Relaxed structures: Hg3ZnS2Te2

Biaxial strain was applied to Hg3ZnS2Te2 in the (001) plane. Positive strain is tensile. Indices refer to the conventional cell of the ordered crystal (Pmm2). The atoms and the rest of the lattice relaxed, so that the only stress is the imposed one.

Hg3ZnS2Te2 (Pmm2), relaxed in BEEF-vdW (VASP):
{"group": "Pmm2", "cell": {"a": 4.397, "b": 4.461, "c": 12.531}, "sites": [["Hg", "1a", 0, 0, 0.0129], ["Hg", "1a", 0, 0, 0.4885], ["Hg", "1d", 0.5, 0.5, 0.7802], ["S", "1b", 0, 0.5, 0.1284], ["S", "1c", 0.5, 0, 0.8962], ["Te", "1b", 0, 0.5, 0.6329], ["Te", "1c", 0.5, 0, 0.3408], ["Zn", "1d", 0.5, 0.5, 0.2202]]}

Hg3ZnS2Te2 (Pmm2), relaxed in r2SCAN+D3(BJ) (our DFT code):
{"group": "Pmm2", "cell": {"a": 4.283, "b": 4.346, "c": 12.135}, "sites": [["Hg", "1a", 0, 0, 0.013], ["Hg", "1a", 0, 0, 0.4889], ["Hg", "1d", 0.5, 0.5, 0.781], ["S", "1b", 0, 0.5, 0.1274], ["S", "1c", 0.5, 0, 0.8959], ["Te", "1b", 0, 0.5, 0.6331], ["Te", "1c", 0.5, 0, 0.341], ["Zn", "1d", 0.5, 0.5, 0.2197]]}

Hg3ZnS2Te2 (Pmm2), relaxed in LDA (CP2K):
{"group": "Pmm2", "cell": {"a": 4.241, "b": 4.301, "c": 12.024}, "sites": [["Hg", "1a", 0, 0, 0.0129], ["Hg", "1a", 0, 0, 0.4889], ["Hg", "1d", 0.5, 0.5, 0.7819], ["S", "1b", 0, 0.5, 0.1271], ["S", "1c", 0.5, 0, 0.8958], ["Te", "1b", 0, 0.5, 0.6334], ["Te", "1c", 0.5, 0, 0.3408], ["Zn", "1d", 0.5, 0.5, 0.2191]]}

Hg3ZnS2Te2 (Pmm2), -2.4% biaxial strain in the (001) plane, relaxed in r2SCAN (our DFT code):
{"group": "Pmm2", "cell": {"a": 4.204, "b": 4.264, "c": 12.627}, "sites": [["Hg", "1a", 0, 0, 0.0124], ["Hg", "1a", 0, 0, 0.4891], ["Hg", "1d", 0.5, 0.5, 0.7792], ["S", "1b", 0, 0.5, 0.1281], ["S", "1c", 0.5, 0, 0.8948], ["Te", "1b", 0, 0.5, 0.6324], ["Te", "1c", 0.5, 0, 0.3426], ["Zn", "1d", 0.5, 0.5, 0.2213]]}

Hg3ZnS2Te2 (Pmm2), -2.4% biaxial strain in the (001) plane, relaxed in PBEsol (our DFT code):
{"group": "Pmm2", "cell": {"a": 4.168, "b": 4.225, "c": 12.519}, "sites": [["Hg", "1a", 0, 0, 0.0122], ["Hg", "1a", 0, 0, 0.4894], ["Hg", "1d", 0.5, 0.5, 0.7795], ["S", "1b", 0, 0.5, 0.1277], ["S", "1c", 0.5, 0, 0.8945], ["Te", "1b", 0, 0.5, 0.6325], ["Te", "1c", 0.5, 0, 0.343], ["Zn", "1d", 0.5, 0.5, 0.2211]]}

Hg3ZnS2Te2 (Pmm2), -2.4% biaxial strain in the (001) plane, relaxed in r2SCAN+D3(BJ) (our DFT code):
{"group": "Pmm2", "cell": {"a": 4.18, "b": 4.242, "c": 12.555}, "sites": [["Hg", "1a", 0, 0, 0.0126], ["Hg", "1a", 0, 0, 0.4891], ["Hg", "1d", 0.5, 0.5, 0.7795], ["S", "1b", 0, 0.5, 0.1281], ["S", "1c", 0.5, 0, 0.8949], ["Te", "1b", 0, 0.5, 0.6324], ["Te", "1c", 0.5, 0, 0.3423], ["Zn", "1d", 0.5, 0.5, 0.221]]}

Hg3ZnS2Te2 (Pmm2), -1.2% biaxial strain in the (001) plane, relaxed in r2SCAN (our DFT code):
{"group": "Pmm2", "cell": {"a": 4.255, "b": 4.316, "c": 12.423}, "sites": [["Hg", "1a", 0, 0, 0.0126], ["Hg", "1a", 0, 0, 0.4891], ["Hg", "1d", 0.5, 0.5, 0.7799], ["S", "1b", 0, 0.5, 0.1278], ["S", "1c", 0.5, 0, 0.8953], ["Te", "1b", 0, 0.5, 0.6327], ["Te", "1c", 0.5, 0, 0.342], ["Zn", "1d", 0.5, 0.5, 0.2206]]}

Hg3ZnS2Te2 (Pmm2), -1.2% biaxial strain in the (001) plane, relaxed in PBEsol (our DFT code):
{"group": "Pmm2", "cell": {"a": 4.219, "b": 4.276, "c": 12.316}, "sites": [["Hg", "1a", 0, 0, 0.0124], ["Hg", "1a", 0, 0, 0.4893], ["Hg", "1d", 0.5, 0.5, 0.7801], ["S", "1b", 0, 0.5, 0.1274], ["S", "1c", 0.5, 0, 0.895], ["Te", "1b", 0, 0.5, 0.6328], ["Te", "1c", 0.5, 0, 0.3425], ["Zn", "1d", 0.5, 0.5, 0.2205]]}

Hg3ZnS2Te2 (Pmm2), -1.2% biaxial strain in the (001) plane, relaxed in r2SCAN+D3(BJ) (our DFT code):
{"group": "Pmm2", "cell": {"a": 4.232, "b": 4.294, "c": 12.347}, "sites": [["Hg", "1a", 0, 0, 0.0128], ["Hg", "1a", 0, 0, 0.489], ["Hg", "1d", 0.5, 0.5, 0.7802], ["S", "1b", 0, 0.5, 0.1278], ["S", "1c", 0.5, 0, 0.8954], ["Te", "1b", 0, 0.5, 0.6328], ["Te", "1c", 0.5, 0, 0.3417], ["Zn", "1d", 0.5, 0.5, 0.2204]]}

Hg3ZnS2Te2 (Pmm2), +1.2% biaxial strain in the (001) plane, relaxed in r2SCAN (our DFT code):
{"group": "Pmm2", "cell": {"a": 4.359, "b": 4.421, "c": 12.006}, "sites": [["Hg", "1a", 0, 0, 0.0129], ["Hg", "1a", 0, 0, 0.4888], ["Hg", "1d", 0.5, 0.5, 0.7814], ["S", "1b", 0, 0.5, 0.1271], ["S", "1c", 0.5, 0, 0.8964], ["Te", "1b", 0, 0.5, 0.6334], ["Te", "1c", 0.5, 0, 0.3407], ["Zn", "1d", 0.5, 0.5, 0.2192]]}

Hg3ZnS2Te2 (Pmm2), +1.2% biaxial strain in the (001) plane, relaxed in PBEsol (our DFT code):
{"group": "Pmm2", "cell": {"a": 4.322, "b": 4.38, "c": 11.902}, "sites": [["Hg", "1a", 0, 0, 0.0128], ["Hg", "1a", 0, 0, 0.4891], ["Hg", "1d", 0.5, 0.5, 0.7815], ["S", "1b", 0, 0.5, 0.1268], ["S", "1c", 0.5, 0, 0.8961], ["Te", "1b", 0, 0.5, 0.6334], ["Te", "1c", 0.5, 0, 0.3412], ["Zn", "1d", 0.5, 0.5, 0.2192]]}

Hg3ZnS2Te2 (Pmm2), +1.2% biaxial strain in the (001) plane, relaxed in r2SCAN+D3(BJ) (our DFT code):
{"group": "Pmm2", "cell": {"a": 4.335, "b": 4.398, "c": 11.919}, "sites": [["Hg", "1a", 0, 0, 0.0132], ["Hg", "1a", 0, 0, 0.4887], ["Hg", "1d", 0.5, 0.5, 0.7819], ["S", "1b", 0, 0.5, 0.1271], ["S", "1c", 0.5, 0, 0.8966], ["Te", "1b", 0, 0.5, 0.6335], ["Te", "1c", 0.5, 0, 0.3403], ["Zn", "1d", 0.5, 0.5, 0.2189]]}

Hg3ZnS2Te2 (Pmm2), +2.4% biaxial strain in the (001) plane, relaxed in r2SCAN (our DFT code):
{"group": "Pmm2", "cell": {"a": 4.41, "b": 4.473, "c": 11.791}, "sites": [["Hg", "1a", 0, 0, 0.0131], ["Hg", "1a", 0, 0, 0.4887], ["Hg", "1d", 0.5, 0.5, 0.7822], ["S", "1b", 0, 0.5, 0.1267], ["S", "1c", 0.5, 0, 0.8971], ["Te", "1b", 0, 0.5, 0.6338], ["Te", "1c", 0.5, 0, 0.3399], ["Zn", "1d", 0.5, 0.5, 0.2184]]}

Hg3ZnS2Te2 (Pmm2), +2.4% biaxial strain in the (001) plane, relaxed in PBEsol (our DFT code):
{"group": "Pmm2", "cell": {"a": 4.373, "b": 4.432, "c": 11.689}, "sites": [["Hg", "1a", 0, 0, 0.0131], ["Hg", "1a", 0, 0, 0.4889], ["Hg", "1d", 0.5, 0.5, 0.7822], ["S", "1b", 0, 0.5, 0.1265], ["S", "1c", 0.5, 0, 0.8967], ["Te", "1b", 0, 0.5, 0.6337], ["Te", "1c", 0.5, 0, 0.3404], ["Zn", "1d", 0.5, 0.5, 0.2185]]}

Hg3ZnS2Te2 (Pmm2), +2.4% biaxial strain in the (001) plane, relaxed in BEEF-vdW (VASP):
{"group": "Pmm2", "cell": {"a": 4.502, "b": 4.569, "c": 12.118}, "sites": [["Hg", "1a", 0, 0, 0.0131], ["Hg", "1a", 0, 0, 0.4882], ["Hg", "1d", 0.5, 0.5, 0.7815], ["S", "1b", 0, 0.5, 0.1278], ["S", "1c", 0.5, 0, 0.8972], ["Te", "1b", 0, 0.5, 0.6335], ["Te", "1c", 0.5, 0, 0.3395], ["Zn", "1d", 0.5, 0.5, 0.219]]}

Hg3ZnS2Te2 (Pmm2), +2.4% biaxial strain in the (001) plane, relaxed in r2SCAN+D3(BJ) (our DFT code):
{"group": "Pmm2", "cell": {"a": 4.386, "b": 4.45, "c": 11.698}, "sites": [["Hg", "1a", 0, 0, 0.0134], ["Hg", "1a", 0, 0, 0.4886], ["Hg", "1d", 0.5, 0.5, 0.7827], ["S", "1b", 0, 0.5, 0.1267], ["S", "1c", 0.5, 0, 0.8973], ["Te", "1b", 0, 0.5, 0.6339], ["Te", "1c", 0.5, 0, 0.3395], ["Zn", "1d", 0.5, 0.5, 0.218]]}

Hg3ZnS2Te2 (Pmm2), +2.4% biaxial strain in the (001) plane, relaxed in LDA (CP2K):
{"group": "Pmm2", "cell": {"a": 4.343, "b": 4.404, "c": 11.598}, "sites": [["Hg", "1a", 0, 0, 0.0133], ["Hg", "1a", 0, 0, 0.4886], ["Hg", "1d", 0.5, 0.5, 0.7835], ["S", "1b", 0, 0.5, 0.1265], ["S", "1c", 0.5, 0, 0.8971], ["Te", "1b", 0, 0.5, 0.634], ["Te", "1c", 0.5, 0, 0.3392], ["Zn", "1d", 0.5, 0.5, 0.2176]]}

Hg3ZnS2Te2 (Pmm2), +2.4% biaxial strain in the (001) plane, other dimensions held, relaxed in r2SCAN (our DFT code):
{"group": "Pmm2", "cell": {"a": 4.41, "b": 4.473, "c": 12.216}, "sites": [["Hg", "1a", 0, 0, 0.0124], ["Hg", "1a", 0, 0, 0.489], ["Hg", "1d", 0.5, 0.5, 0.7806], ["S", "1b", 0, 0.5, 0.127], ["S", "1c", 0.5, 0, 0.8962], ["Te", "1b", 0, 0.5, 0.6334], ["Te", "1c", 0.5, 0, 0.3414], ["Zn", "1d", 0.5, 0.5, 0.2199]]}

Hg3ZnS2Te2 (Pmm2), +2.4% biaxial strain in the (001) plane, other dimensions held, relaxed in PBEsol (our DFT code):
{"group": "Pmm2", "cell": {"a": 4.373, "b": 4.432, "c": 12.111}, "sites": [["Hg", "1a", 0, 0, 0.0123], ["Hg", "1a", 0, 0, 0.4894], ["Hg", "1d", 0.5, 0.5, 0.7806], ["S", "1b", 0, 0.5, 0.1266], ["S", "1c", 0.5, 0, 0.8958], ["Te", "1b", 0, 0.5, 0.6333], ["Te", "1c", 0.5, 0, 0.342], ["Zn", "1d", 0.5, 0.5, 0.22]]}

Hg3ZnS2Te2 (Pmm2), +2.4% biaxial strain in the (001) plane, other dimensions held, relaxed in r2SCAN+D3(BJ) (our DFT code):
{"group": "Pmm2", "cell": {"a": 4.386, "b": 4.45, "c": 12.135}, "sites": [["Hg", "1a", 0, 0, 0.0127], ["Hg", "1a", 0, 0, 0.4889], ["Hg", "1d", 0.5, 0.5, 0.7811], ["S", "1b", 0, 0.5, 0.1269], ["S", "1c", 0.5, 0, 0.8964], ["Te", "1b", 0, 0.5, 0.6334], ["Te", "1c", 0.5, 0, 0.341], ["Zn", "1d", 0.5, 0.5, 0.2196]]}
